Relaxed structures: InAl4P4As

Films of InAl4P4As were cut with (010) or (100) faces. Each has the bulk's composition, and bare surfaces. Indices refer to the conventional cell of the ordered crystal (Imm2). On the tetragonal axes of the simpler crystal in which P and As aren't told apart, (010) is of the type {100} and (100) is of the type {100}. The in-plane lattice was held at the bulk's, and all atoms relaxed.

InAl4P4As (Imm2), relaxed in HSE06:
{"group": "Imm2", "cell": {"a": 3.952, "b": 3.961, "c": 28.015}, "sites": [["Al", "2b", 0, 0.5, 0.0059], ["Al", "2b", 0, 0.5, 0.197], ["Al", "2b", 0, 0.5, 0.6015], ["Al", "2b", 0, 0.5, 0.7929], ["As", "2a", 0, 0, 0.8434], ["In", "2b", 0, 0.5, 0.4029], ["P", "2a", 0, 0, 0.0536], ["P", "2a", 0, 0, 0.2449], ["P", "2a", 0, 0, 0.4587], ["P", "2a", 0, 0, 0.6492]]}

InAl4P4As (Imm2), relaxed in r2SCAN+D4:
{"group": "Imm2", "cell": {"a": 3.94, "b": 3.95, "c": 27.947}, "sites": [["Al", "2b", 0, 0.5, 0.0059], ["Al", "2b", 0, 0.5, 0.1971], ["Al", "2b", 0, 0.5, 0.6015], ["Al", "2b", 0, 0.5, 0.7929], ["As", "2a", 0, 0, 0.8432], ["In", "2b", 0, 0.5, 0.4028], ["P", "2a", 0, 0, 0.0537], ["P", "2a", 0, 0, 0.2449], ["P", "2a", 0, 0, 0.4588], ["P", "2a", 0, 0, 0.6492]]}

The (010) surface of InAl4P4As (Imm2), 7.9 Å film, relaxed in HSE06:
40
Lattice="3.9515 0 0 0 28.0147 0 0 0 18.935" pbc="T T F"
P 0 12.932 6.201
As 0 23.527 6.161
P 0 1.511 6.337
P 0 6.879 6.348
P 0 18.181 6.425
Al 1.976 13.956 6.934
In 1.976 24.954 6.927
Al 1.976 2.576 6.974
Al 1.976 7.963 6.953
Al 1.976 19.254 7.059
Al 0 0.246 8.324
In 0 11.472 8.289
Al 0 22.387 8.339
Al 0 5.67 8.371
Al 0 16.95 8.433
P 1.976 4.323 8.515
As 1.976 9.796 8.523
P 1.976 26.926 8.472
P 1.976 15.6 8.593
P 1.976 21.038 8.56
P 0 1.593 10.342
P 0 7.03 10.375
P 0 18.331 10.42
As 0 23.803 10.412
Al 1.976 2.943 10.502
P 0 12.918 10.463
Al 1.976 8.379 10.596
Al 1.976 14.253 10.611
Al 1.976 19.677 10.564
In 1.976 25.479 10.646
Al 0 5.247 11.876
In 0 10.946 12.008
Al 0 16.583 11.961
Al 0 21.97 11.982
Al 0 27.964 12.001
P 1.976 4.173 12.51
P 1.976 15.518 12.598
P 1.976 20.886 12.587
P 1.976 26.94 12.734
As 1.976 9.52 12.774

The (010) surface of InAl4P4As (Imm2), 7.9 Å film, relaxed in PBEsol:
40
Lattice="3.9469 0 0 0 27.9438 0 0 0 18.935" pbc="T T F"
As 0 23.474 6.148
P 0 12.879 6.189
P 0 1.507 6.325
P 0 6.847 6.344
P 0 18.122 6.404
Al 1.973 2.566 7.001
Al 1.973 7.93 6.984
Al 1.973 13.902 6.951
In 1.973 24.885 6.957
Al 1.973 19.192 7.076
Al 0 0.257 8.321
In 0 11.454 8.295
Al 0 22.344 8.328
Al 0 5.665 8.383
Al 0 16.91 8.423
P 1.973 4.322 8.534
As 1.973 9.781 8.536
P 1.973 26.869 8.478
P 1.973 15.563 8.596
P 1.973 20.997 8.556
P 0 1.591 10.339
P 0 7.025 10.379
P 0 18.294 10.401
As 0 23.752 10.399
Al 1.973 2.938 10.512
P 0 12.897 10.457
Al 1.973 8.372 10.607
Al 1.973 14.229 10.614
Al 1.973 19.637 10.552
In 1.973 25.426 10.64
Al 0 5.22 11.859
Al 0 16.538 11.934
In 0 10.913 11.978
Al 0 21.901 11.951
Al 0 27.874 11.984
P 1.973 4.151 12.531
P 1.973 15.479 12.611
P 1.973 20.819 12.591
P 1.973 26.851 12.746
As 1.973 9.502 12.787

The (010) surface of InAl4P4As (Imm2), 7.9 Å film, relaxed in r2SCAN:
40
Lattice="3.9524 0 0 0 28.0373 0 0 0 18.935" pbc="T T F"
P 0 12.938 6.202
As 0 23.543 6.165
P 0 1.519 6.339
P 0 6.886 6.356
P 0 18.196 6.423
Al 1.976 7.974 6.947
Al 1.976 13.964 6.927
In 1.976 24.974 6.922
Al 1.976 2.586 6.963
Al 1.976 19.274 7.042
Al 0 0.249 8.324
In 0 11.48 8.295
Al 0 22.402 8.34
Al 0 5.671 8.378
Al 0 16.96 8.429
P 1.976 4.324 8.515
As 1.976 9.799 8.52
P 1.976 26.952 8.465
P 1.976 15.609 8.586
P 1.976 21.051 8.551
P 0 1.59 10.349
P 0 7.033 10.384
P 0 18.342 10.42
As 0 23.818 10.415
Al 1.976 2.942 10.506
P 0 12.933 10.47
Al 1.976 8.383 10.595
Al 1.976 14.268 10.611
Al 1.976 19.69 10.558
In 1.976 25.499 10.641
Al 0 5.255 11.893
In 0 10.956 12.013
Al 0 16.605 11.972
Al 0 21.993 11.988
Al 0 27.983 12.008
P 1.976 4.178 12.512
P 1.976 15.538 12.596
P 1.976 20.905 12.579
P 1.976 26.957 12.733
As 1.976 9.524 12.77

The (010) surface of InAl4P4As (Imm2), 7.9 Å film, relaxed in r2SCAN+D4:
40
Lattice="3.9403 0 0 0 27.9467 0 0 0 18.935" pbc="T T F"
P 0 12.902 6.2
As 0 23.455 6.17
P 0 1.507 6.332
P 0 6.863 6.347
P 0 18.136 6.429
Al 1.97 7.951 6.943
Al 1.97 13.927 6.93
In 1.97 24.889 6.928
Al 1.97 2.575 6.96
Al 1.97 19.213 7.052
Al 0 0.248 8.32
In 0 11.449 8.292
Al 0 22.33 8.349
Al 0 5.654 8.368
Al 0 16.909 8.437
P 1.97 4.309 8.51
As 1.97 9.77 8.518
P 1.97 26.863 8.468
P 1.97 15.56 8.596
P 1.97 20.983 8.564
P 0 1.587 10.339
P 0 7.009 10.371
P 0 18.283 10.425
As 0 23.743 10.417
Al 1.97 2.935 10.498
P 0 12.89 10.467
Al 1.97 8.357 10.586
Al 1.97 14.222 10.615
Al 1.97 19.627 10.567
In 1.97 25.423 10.643
Al 0 5.24 11.883
In 0 10.916 12.007
Al 0 16.549 11.975
Al 0 21.924 11.992
Al 0 27.9 12.005
P 1.97 4.162 12.506
P 1.97 15.481 12.603
P 1.97 20.836 12.588
P 1.97 26.876 12.735
As 1.97 9.482 12.765

The (100) surface of InAl4P4As (Imm2), 7.9 Å film, relaxed in HSE06:
40
Lattice="28.0147 0 0 0 3.9612 0 0 0 18.9205" pbc="T T F"
P 20.793 0 6.077
P 27.102 0 6.207
As 9.51 0 6.308
P 15.291 0 6.326
P 4.336 0 6.602
Al 19.745 1.981 6.744
In 25.713 1.981 6.729
Al 14.268 1.981 7.033
Al 3.234 1.981 7.177
Al 8.426 1.981 7.183
Al 22.125 0 8.018
Al 16.666 0 8.238
As 23.566 1.981 8.166
Al 0.066 0 8.349
P 18.019 1.981 8.31
In 11.014 0 8.482
P 1.402 1.981 8.613
Al 5.46 0 8.67
P 12.598 1.981 8.655
P 6.806 1.981 8.868
P 20.814 0 10.052
P 15.41 0 10.307
P 26.606 0 10.266
Al 19.468 1.981 10.251
In 25.021 1.981 10.439
P 4.012 0 10.61
Al 14.074 1.981 10.571
Al 2.658 1.981 10.683
As 9.558 0 10.754
Al 8.117 1.981 10.903
Al 17.241 0 11.743
Al 22.433 0 11.737
Al 0.261 0 11.887
Al 5.738 0 12.176
In 11.706 0 12.192
P 18.343 1.981 12.318
P 1.284 1.981 12.595
As 23.517 1.981 12.612
P 13.095 1.981 12.714
P 6.786 1.981 12.844

The (100) surface of InAl4P4As (Imm2), 7.9 Å film, relaxed in PBEsol:
40
Lattice="27.9438 0 0 0 3.9566 0 0 0 18.9205" pbc="T T F"
P 20.749 0 6.035
P 27.06 0 6.203
As 9.484 0 6.316
P 15.239 0 6.301
P 4.345 0 6.613
Al 19.709 1.978 6.742
In 25.675 1.978 6.757
Al 14.227 1.978 7.049
Al 3.243 1.978 7.22
Al 8.407 1.978 7.22
Al 22.063 0 7.988
Al 16.611 0 8.214
As 23.503 1.978 8.151
P 17.963 1.978 8.29
Al 0.062 0 8.361
In 10.965 0 8.498
P 1.393 1.978 8.637
Al 5.44 0 8.696
P 12.546 1.978 8.663
P 6.783 1.978 8.905
P 20.755 0 10.015
Al 19.412 1.978 10.224
P 15.365 0 10.283
P 26.518 0 10.258
In 24.937 1.978 10.423
P 3.991 0 10.63
Al 14.034 1.978 10.56
Al 2.64 1.978 10.706
As 9.531 0 10.769
Al 8.091 1.978 10.933
Al 17.215 0 11.701
Al 22.379 0 11.7
Al 0.255 0 11.871
Al 5.737 0 12.178
In 11.703 0 12.163
P 18.317 1.978 12.308
P 1.267 1.978 12.619
As 23.456 1.978 12.604
P 13.088 1.978 12.718
P 6.777 1.978 12.885

The (100) surface of InAl4P4As (Imm2), 7.9 Å film, relaxed in r2SCAN:
40
Lattice="28.0373 0 0 0 3.962 0 0 0 18.9205" pbc="T T F"
P 20.807 0 6.066
P 27.139 0 6.211
As 9.513 0 6.321
P 15.291 0 6.324
P 4.342 0 6.616
Al 19.755 1.981 6.72
In 25.743 1.981 6.724
Al 14.265 1.981 7.019
Al 3.237 1.981 7.174
Al 8.428 1.981 7.183
Al 22.144 0 8.004
As 23.582 1.981 8.146
Al 16.68 0 8.228
P 18.035 1.981 8.292
Al 0.074 0 8.357
In 11.015 0 8.496
P 1.41 1.981 8.616
Al 5.468 0 8.684
P 12.608 1.981 8.652
P 6.817 1.981 8.876
P 20.835 0 10.044
Al 19.487 1.981 10.236
P 15.429 0 10.304
P 26.626 0 10.268
In 25.034 1.981 10.424
P 4.017 0 10.628
Al 14.092 1.981 10.564
Al 2.661 1.981 10.693
As 9.564 0 10.775
Al 8.126 1.981 10.916
Al 17.256 0 11.746
Al 22.447 0 11.738
Al 0.246 0 11.902
Al 5.737 0 12.201
In 11.724 0 12.197
P 18.361 1.981 12.304
P 1.273 1.981 12.596
As 23.532 1.981 12.599
P 13.121 1.981 12.71
P 6.788 1.981 12.854

The (100) surface of InAl4P4As (Imm2), 7.9 Å film, relaxed in r2SCAN+D4:
40
Lattice="27.9467 0 0 0 3.9499 0 0 0 18.9205" pbc="T T F"
P 20.738 0 6.082
P 27.045 0 6.206
As 9.494 0 6.308
P 15.256 0 6.334
P 4.327 0 6.595
Al 19.688 1.975 6.741
In 25.65 1.975 6.731
Al 14.227 1.975 7.029
Al 3.222 1.975 7.16
Al 8.407 1.975 7.17
Al 22.067 0 8.022
Al 16.627 0 8.246
As 23.502 1.975 8.164
Al 0.069 0 8.349
P 17.978 1.975 8.319
In 10.981 0 8.489
P 1.403 1.975 8.606
Al 5.45 0 8.662
P 12.57 1.975 8.658
P 6.795 1.975 8.859
P 20.768 0 10.061
P 15.377 0 10.314
P 26.543 0 10.262
Al 19.423 1.975 10.259
In 24.954 1.975 10.431
P 4.005 0 10.602
Al 14.042 1.975 10.572
Al 2.653 1.975 10.674
As 9.529 0 10.757
Al 8.093 1.975 10.899
Al 17.196 0 11.761
Al 22.38 0 11.75
Al 0.253 0 11.892
Al 5.714 0 12.18
In 11.676 0 12.19
P 18.301 1.975 12.326
P 1.282 1.975 12.587
As 23.468 1.975 12.612
P 13.072 1.975 12.714
P 6.764 1.975 12.838
